Relaxed structures: InAlAs2

One point defect at a time was put into strained InAlAs2: Al vacancy; In vacancy. The perfect cell has 32 atoms. Its lattice was held, and the atoms relaxed.

InAlAs2 (P-4m2), under -2.4% of biaxial strain in the (001) plane, relaxed in PBEsol (VASP):
{"group": "P-4m2", "cell": {"a": 4.058, "c": 6.025}, "sites": [["Al", "1d", 0, 0, 0.5], ["As", "2g", 0, 0.5, 0.2701], ["In", "1b", 0.5, 0.5, 0]]}

A neutral Al vacancy in InAlAs2 (P-4m2), under -2.4% of biaxial strain in the (001) plane, 32-atom cell, relaxed in PBEsol (VASP):
{"group": "I-42m", "cell": {"a": 11.478, "c": 12.051}, "sites": [["Al", "2b", 0, 0, 0.5], ["Al", "4c", 0, 0.5, 0], ["Al", "8i", 0.2452, 0.2452, 0.0037], ["As", "8i", 0.1077, 0.1077, 0.095], ["As", "8i", 0.126, 0.126, 0.6176], ["As", "16j", 0.126, 0.3739, 0.8839], ["In", "16j", 0.0071, 0.2433, 0.2433]]}

A neutral In vacancy in InAlAs2 (P-4m2), under -2.4% of biaxial strain in the (001) plane, 32-atom cell, spin-polarized, relaxed in PBEsol (VASP):
{"group": "I-42m", "cell": {"a": 11.478, "c": 12.051}, "sites": [["Al", "16j", 0.0006, 0.2447, 0.2441], ["As", "8i", 0.0933, 0.0933, 0.6375], ["As", "8i", 0.1361, 0.1361, 0.1238], ["As", "16j", 0.1226, 0.3703, 0.3635], ["In", "2a", 0, 0, 0], ["In", "4c", 0, 0.5, 0], ["In", "8i", 0.2267, 0.2267, 0.5005]]}
